Relaxed structures: CaPt3B

One point defect at a time was put into CaPt3B: Pt vacancy; O interstitial; H interstitial. The perfect cell has 30 atoms. Its lattice was held, and the atoms relaxed.

CaPt3B (P-6m2), relaxed in PBEsol:
{"group": "P-6m2", "cell": {"a": 5.431, "c": 2.976}, "sites": [["B", "1c", "1/3", "2/3", 0], ["Ca", "1a", 0, 0, 0], ["Pt", "3k", 0.5032, 0.0064, 0.5]]}

A neutral Pt vacancy in CaPt3B (P-6m2), 30-atom cell, relaxed in r2SCAN:
{"group": "C2", "cell": {"a": 13.197, "b": 9.448, "c": 8.115, "beta": 113.35}, "sites": [["B", "4c", 0.0828, 0.5818, 0.4172], ["B", "4c", 0.0872, 0.0741, 0.9139], ["B", "4c", 0.2491, 0.5839, 0.2505], ["Ca", "4c", 0.0806, 0.2514, 0.4112], ["Ca", "4c", 0.0839, 0.7514, 0.9162], ["Ca", "4c", 0.2467, 0.25, 0.2447], ["Pt", "2b", 0, 0.7503, 0.5], ["Pt", "4c", 0.0799, 0.5033, 0.1615], ["Pt", "4c", 0.0821, 0.0085, 0.1642], ["Pt", "4c", 0.0833, 0.9961, 0.6613], ["Pt", "4c", 0.0844, 0.4954, 0.6709], ["Pt", "4c", 0.1655, 0.2489, 0.8346], ["Pt", "4c", 0.1681, 0.7568, 0.3389], ["Pt", "4c", 0.2452, 0.4947, 0.9979], ["Pt", "4c", 0.2488, 0.002, 0.4955]]}

A neutral Pt vacancy in CaPt3B (P-6m2), 30-atom cell, relaxed in PBEsol:
{"group": "C2", "cell": {"a": 13.083, "b": 9.408, "c": 8.057, "beta": 113.09}, "sites": [["B", "4c", 0.0828, 0.5818, 0.4168], ["B", "4c", 0.0865, 0.0759, 0.9143], ["B", "4c", 0.2491, 0.5838, 0.2503], ["Ca", "4c", 0.0809, 0.2511, 0.4117], ["Ca", "4c", 0.0838, 0.7512, 0.9164], ["Ca", "4c", 0.2471, 0.2501, 0.2451], ["Pt", "2b", 0, 0.751, 0.5], ["Pt", "4c", 0.0798, 0.5019, 0.1609], ["Pt", "4c", 0.0824, 0.0073, 0.1649], ["Pt", "4c", 0.0829, 0.9963, 0.6613], ["Pt", "4c", 0.0847, 0.4956, 0.671], ["Pt", "4c", 0.1655, 0.2498, 0.8345], ["Pt", "4c", 0.1678, 0.7565, 0.3383], ["Pt", "4c", 0.2455, 0.4952, 0.9973], ["Pt", "4c", 0.2485, 0.0014, 0.4952]]}

A neutral O interstitial in CaPt3B (P-6m2), 30-atom cell, relaxed in r2SCAN:
31
Lattice="2.7275 -4.7241 -6.0085 -5.4549 0 -6.0085 2.7275 4.7241 -6.0085" pbc="T T T"
Ca -0.333 -0.035 -14.989
Pt 2.68 0.041 -13.732
Pt -1.346 -2.412 -13.362
Pt -1.399 2.37 -13.427
Ca 0.008 -0.012 -11.982
B 0.008 3.125 -11.982
B -2.69 -1.729 -11.824
Pt 2.759 0.091 -11.086
Pt 1.362 -2.412 -10.603
Pt -1.387 2.342 -10.494
Pt 1.415 2.37 -10.538
Pt -1.315 -2.394 -10.35
Pt -2.664 0.041 -10.232
B 0.03 3.106 -9.069
B 2.736 -1.8 -8.978
O 2.736 -0.39 -8.978
Ca 0.35 -0.035 -8.976
B -2.741 -1.618 -8.888
Pt -1.396 2.33 -7.606
Pt 1.409 2.379 -7.554
Pt -1.325 -2.382 -7.462
Pt 1.367 -2.424 -7.357
Pt -2.689 0.027 -7.437
Pt 2.713 0.091 -6.87
B -0.021 2.995 -6.132
Ca -5.364 -0.016 -5.97
Ca -0.075 -0.016 -5.978
Pt 1.376 2.3 -4.591
Pt -2.75 0.027 -4.511
Pt 1.335 -2.345 -4.394
Ca 0.008 0.044 -2.97

A neutral O interstitial in CaPt3B (P-6m2), 30-atom cell, relaxed in PBEsol:
31
Lattice="2.7157 -4.7038 -5.9511 -5.4314 0 -5.9511 2.7157 4.7038 -5.9511" pbc="T T T"
Ca -0.317 -0.04 -14.847
Pt 2.675 0.039 -13.6
Pt -1.396 2.352 -13.296
Pt -1.338 -2.399 -13.233
Ca 0.008 -0.014 -11.868
B 0.008 3.115 -11.868
B -2.679 -1.709 -11.7
Pt 2.748 0.09 -10.967
Pt 1.354 -2.399 -10.504
Pt -1.386 2.327 -10.4
Pt 1.412 2.352 -10.44
Pt -1.303 -2.388 -10.246
Pt -2.659 0.039 -10.136
B 0.029 3.093 -8.987
B 2.724 -1.795 -8.892
O 2.724 -0.375 -8.892
Ca 0.333 -0.04 -8.89
B -2.729 -1.611 -8.798
Pt -1.397 2.316 -7.539
Pt 1.407 2.362 -7.488
Pt -1.313 -2.377 -7.385
Pt -2.682 0.029 -7.362
Pt 1.359 -2.411 -7.282
Pt 2.7 0.09 -6.818
B -0.02 2.995 -6.085
Ca -5.344 -0.013 -5.914
Ca -0.071 -0.013 -5.919
Pt 1.373 2.292 -4.552
Pt -2.733 0.029 -4.472
Pt 1.325 -2.342 -4.345
Ca 0.008 0.043 -2.941

A neutral H interstitial in CaPt3B (P-6m2), 30-atom cell, relaxed in r2SCAN:
31
Lattice="2.7275 -4.7241 -6.0085 -5.4549 0 -6.0085 2.7275 4.7241 -6.0085" pbc="T T T"
Ca -0.002 0.069 -15.033
Pt -1.342 -2.304 -13.546
Pt 2.726 0.104 -13.528
Pt -1.372 2.42 -13.532
B 2.668 -1.476 -12.033
Ca 0.003 0.059 -12.026
H -2.728 2.476 -11.745
Pt -1.337 -2.308 -10.529
Pt 1.342 -2.307 -10.517
Pt -2.725 0.079 -10.5
Pt 2.722 0.098 -10.523
Pt -1.363 2.417 -10.541
Pt 1.385 2.419 -10.505
B -2.72 -1.513 -9.02
B 2.702 -1.494 -9.013
Ca 0.004 0.066 -9.019
B 0.017 3.24 -9.013
Pt -1.337 -2.304 -7.52
Pt 1.337 -2.302 -7.507
Pt -2.724 0.103 -7.525
Pt 2.726 0.091 -7.527
Pt -1.39 2.424 -7.54
Pt 1.378 2.425 -7.512
Ca 2.73 -4.575 -6.022
B -2.67 -1.474 -6.023
B 2.73 -1.496 -6.013
Ca -0.005 0.062 -6.015
Pt 1.337 -2.307 -4.506
Pt -2.724 0.101 -4.516
Pt 1.362 2.415 -4.528
Ca -0.003 0.066 -3.012
